Relaxed structures: HfTaC2

In HfTaC2, one C atom in 16 (next to 2 Hf and 4 Ta) was replaced by O or F. All runs used one cell of 32 atoms, in which the atoms and the lattice relaxed.

O substituting for C (next to 2 Hf and 4 Ta) in HfTaC2 (P4/mmm), 1 in 16, relaxed in r2SCAN (VASP):
{"group": "I4/mmm", "cell": {"a": 9.124, "c": 9.026}, "sites": [["C", "2a", 0, 0, 0], ["C", "4c", 0, 0.5, 0], ["C", "8h", 0.2485, 0.2485, 0.5], ["C", "16n", 0, 0.2484, 0.2526], ["Hf", "4d", 0, 0.5, 0.25], ["Hf", "4e", 0, 0, 0.2501], ["Hf", "8f", 0.25, 0.25, 0.25], ["O", "2b", 0, 0, 0.5], ["Ta", "8i", 0, 0.2495, 0], ["Ta", "8j", 0, 0.2691, 0.5]]}

O substituting for C (next to 2 Hf and 4 Ta) in HfTaC2 (P4/mmm), 1 in 16, relaxed in PBEsol (Quantum ESPRESSO):
{"group": "I4/mmm", "cell": {"a": 9.067, "c": 8.984}, "sites": [["C", "2a", 0, 0, 0], ["C", "4c", 0, 0.5, 0], ["C", "8h", 0.2484, 0.2484, 0.5], ["C", "16n", 0, 0.2486, 0.2525], ["Hf", "4d", 0, 0.5, 0.25], ["Hf", "4e", 0, 0, 0.2499], ["Hf", "8f", 0.25, 0.25, 0.25], ["O", "2b", 0, 0, 0.5], ["Ta", "8i", 0, 0.2492, 0], ["Ta", "8j", 0, 0.2676, 0.5]]}

F substituting for C (next to 2 Hf and 4 Ta) in HfTaC2 (P4/mmm), 1 in 16, relaxed in r2SCAN (VASP):
{"group": "I4/mmm", "cell": {"a": 9.154, "c": 9.058}, "sites": [["C", "2a", 0, 0, 0], ["C", "4c", 0, 0.5, 0], ["C", "8h", 0.2476, 0.2476, 0.5], ["C", "16n", 0, 0.248, 0.2537], ["F", "2b", 0, 0, 0.5], ["Hf", "4d", 0, 0.5, 0.25], ["Hf", "4e", 0, 0, 0.2377], ["Hf", "8f", 0.25, 0.25, 0.25], ["Ta", "8i", 0, 0.2504, 0], ["Ta", "8j", 0, 0.2756, 0.5]]}

F substituting for C (next to 2 Hf and 4 Ta) in HfTaC2 (P4/mmm), 1 in 16, relaxed in PBEsol (Quantum ESPRESSO):
{"group": "I4/mmm", "cell": {"a": 9.097, "c": 9.014}, "sites": [["C", "2a", 0, 0, 0], ["C", "4c", 0, 0.5, 0], ["C", "8h", 0.2477, 0.2477, 0.5], ["C", "16n", 0, 0.2482, 0.2536], ["F", "2b", 0, 0, 0.5], ["Hf", "4d", 0, 0.5, 0.25], ["Hf", "4e", 0, 0, 0.2385], ["Hf", "8f", 0.25, 0.25, 0.25], ["Ta", "8i", 0, 0.2497, 0], ["Ta", "8j", 0, 0.2741, 0.5]]}
